Relaxed structures: Pb3S2Se

Films of Pb3S2Se were cut with (010) or (100) faces. Each has the bulk's composition, and bare surfaces. Indices refer to the conventional cell of the ordered crystal (P21/m). On the cubic axes of the simpler crystal in which S and Se aren't told apart, (010) is of the type {110} and (100) is of the type {211}. The in-plane lattice was held at the bulk's, and all atoms relaxed.

Pb3S2Se (P21/m), relaxed in PBEsol (VASP):
{"group": "P2_1/m", "cell": {"a": 7.312, "b": 4.22, "c": 10.345, "beta": 90.07}, "sites": [["Pb", "2e", 0.0784, 0.25, 0.3361], ["Pb", "2e", 0.2396, 0.75, 0.9963], ["Pb", "2e", 0.4115, 0.25, 0.6609], ["S", "2e", 0.0837, 0.25, 0.8286], ["S", "2e", 0.2493, 0.75, 0.4968], ["Se", "2e", 0.4169, 0.25, 0.1661]]}

The (010) surface of Pb3S2Se (P21/m), 8.4 Å film, relaxed in r2SCAN (VASP):
24
Lattice="10.4686 0.0016 0 -0.008 7.4014 0 0 0 19.3243" pbc="T T F"
Pb 0.176 1.528 6.379
Pb 3.658 4.135 6.407
Pb 7.096 6.612 6.402
Se 9.011 3.902 6.617
S 5.495 1.404 6.829
S 2.096 6.367 6.822
S 9.017 0.202 8.108
S 5.546 5.116 8.108
Se 2.038 2.643 8.225
Pb 7.132 2.842 8.5
Pb 0.155 5.343 8.504
Pb 3.713 0.303 8.584
Pb 6.748 7.101 10.741
Pb 10.306 2.06 10.821
Pb 3.329 4.561 10.825
Se 8.423 4.76 11.099
S 4.915 2.287 11.216
S 1.443 7.201 11.216
S 8.365 1.036 12.503
S 4.965 5.999 12.495
Se 1.45 3.501 12.707
Pb 3.364 0.791 12.922
Pb 6.803 3.268 12.917
Pb 10.285 5.875 12.945

The (010) surface of Pb3S2Se (P21/m), 8.4 Å film, relaxed in PBEsol (VASP):
24
Lattice="10.3449 0 0 -0.009 7.3117 0 0 0 19.3243" pbc="T T F"
Pb 10.315 1.777 6.495
Se 8.637 4.238 6.526
Pb 3.449 4.336 6.511
Pb 6.815 6.809 6.516
S 5.148 1.787 6.735
S 1.799 6.663 6.719
S 8.616 0.601 8.261
S 5.208 5.449 8.261
Se 1.73 3.01 8.35
Pb 6.879 3.045 8.434
Pb 10.329 5.531 8.43
Pb 3.481 0.552 8.51
Pb 6.855 6.759 10.814
Pb 0.007 1.78 10.895
Pb 3.457 4.267 10.89
Se 8.606 4.302 10.974
S 5.128 1.862 11.064
S 1.72 6.71 11.063
S 8.537 0.649 12.605
S 5.188 5.525 12.589
Pb 3.521 0.503 12.808
Pb 6.886 2.976 12.813
Se 1.699 3.074 12.798
Pb 0.021 5.534 12.83

The (100) surface of Pb3S2Se (P21/m), 14.6 Å film, relaxed in r2SCAN (VASP):
24
Lattice="4.2722 0 0 0 10.4686 0 0 0 26.3957" pbc="T T F"
Se 3.204 8.597 6.351
Pb 3.204 3.461 6.764
Pb 1.068 10.163 7.403
S 1.068 4.976 7.589
Pb 3.204 7.09 8.702
S 3.204 1.899 8.949
S 1.068 8.739 9.811
Pb 1.068 3.472 10.13
Pb 3.204 10.466 11.26
S 3.204 5.183 11.51
Se 1.068 1.637 12.585
Pb 1.068 6.832 12.559
Pb 3.204 3.609 13.837
Se 3.204 8.804 13.811
S 1.068 5.258 14.886
Pb 1.068 10.444 15.135
Pb 3.204 6.969 16.266
S 3.204 1.702 16.584
S 1.068 8.542 17.446
Pb 1.068 3.351 17.694
S 3.204 5.465 18.806
Pb 3.204 0.278 18.993
Pb 1.068 6.98 19.631
Se 1.068 1.845 20.045

The (100) surface of Pb3S2Se (P21/m), 14.6 Å film, relaxed in PBEsol (VASP):
24
Lattice="4.2198 0 0 0 10.3449 0 0 0 26.3957" pbc="T T F"
Se 3.165 8.509 6.469
Pb 3.165 3.456 6.857
Pb 1.055 10.057 7.554
S 1.055 4.981 7.691
Pb 3.165 6.968 8.803
S 3.165 1.852 8.992
S 1.055 8.607 9.969
Pb 1.055 3.439 10.19
Pb 3.165 10.333 11.275
S 3.165 5.133 11.471
Se 1.055 1.64 12.622
Pb 1.055 6.77 12.557
Pb 3.165 3.548 13.838
Se 3.165 8.678 13.774
S 1.055 5.185 14.924
Pb 1.055 10.33 15.12
Pb 3.165 6.879 16.206
S 3.165 1.711 16.427
S 1.055 8.466 17.403
Pb 1.055 3.35 17.593
S 3.165 5.337 18.705
Pb 3.165 0.261 18.841
Pb 1.055 6.862 19.538
Se 1.055 1.808 19.926
